Relaxed structures: RuPtCoAl3

In RuPtCoAl3, one Ru atom in 4 was replaced by Ni, Cu or Au. All runs used one cell of 24 atoms, in which the atoms and the lattice relaxed.

RuPtCoAl3 (P4mm), spin-polarized, relaxed in PBEsol (VASP):
{"group": "P4mm", "cell": {"a": 2.987, "c": 8.681}, "sites": [["Al", "1b", 0.5, 0.5, 0.0132], ["Al", "1b", 0.5, 0.5, 0.3376], ["Al", "1b", 0.5, 0.5, 0.6488], ["Co", "1a", 0, 0, 0.5011], ["Pt", "1a", 0, 0, 0.8271], ["Ru", "1a", 0, 0, 0.1722]]}

Ni substituting for Ru in RuPtCoAl3 (P4mm), 1 in 4, spin-polarized, relaxed in PBEsol (VASP):
{"group": "I4mm", "cell": {"a": 5.958, "c": 17.319}, "sites": [["Al", "8c", 0.2493, 0.2493, 0.0805], ["Al", "8c", 0.2497, 0.2497, 0.7439], ["Al", "8c", 0.2498, 0.2498, 0.4256], ["Co", "2a", 0, 0, 0.5018], ["Co", "2a", 0, 0, 0.9988], ["Co", "4b", 0, 0.5, 0.5], ["Ni", "2a", 0, 0, 0.6632], ["Pt", "2a", 0, 0, 0.3369], ["Pt", "2a", 0, 0, 0.8341], ["Pt", "4b", 0, 0.5, 0.336], ["Ru", "2a", 0, 0, 0.1641], ["Ru", "4b", 0, 0.5, 0.1643]]}

Cu substituting for Ru in RuPtCoAl3 (P4mm), 1 in 4, spin-polarized, relaxed in PBEsol (VASP):
{"group": "I4mm", "cell": {"a": 5.972, "c": 17.365}, "sites": [["Al", "8c", 0.2453, 0.2453, 0.0794], ["Al", "8c", 0.2484, 0.2484, 0.2452], ["Al", "8c", 0.2497, 0.2497, 0.4256], ["Co", "2a", 0, 0, 0.5023], ["Co", "2a", 0, 0, 0.9983], ["Co", "4b", 0, 0.5, 0], ["Cu", "2a", 0, 0, 0.6607], ["Pt", "2a", 0, 0, 0.3376], ["Pt", "2a", 0, 0, 0.8343], ["Pt", "4b", 0, 0.5, 0.3361], ["Ru", "2a", 0, 0, 0.1647], ["Ru", "4b", 0, 0.5, 0.1647]]}

Au substituting for Ru in RuPtCoAl3 (P4mm), 1 in 4, spin-polarized, relaxed in PBEsol (VASP):
{"group": "I4mm", "cell": {"a": 6.018, "c": 17.376}, "sites": [["Al", "8c", 0.2395, 0.2395, 0.0778], ["Al", "8c", 0.2429, 0.2429, 0.2472], ["Al", "8c", 0.2497, 0.2497, 0.4252], ["Au", "2a", 0, 0, 0.6614], ["Co", "2a", 0, 0, 0.5016], ["Co", "2a", 0, 0, 0.9965], ["Co", "4b", 0, 0.5, 0.4994], ["Pt", "2a", 0, 0, 0.3394], ["Pt", "2a", 0, 0, 0.8347], ["Pt", "4b", 0, 0.5, 0.336], ["Ru", "2a", 0, 0, 0.1649], ["Ru", "4b", 0, 0.5, 0.165]]}
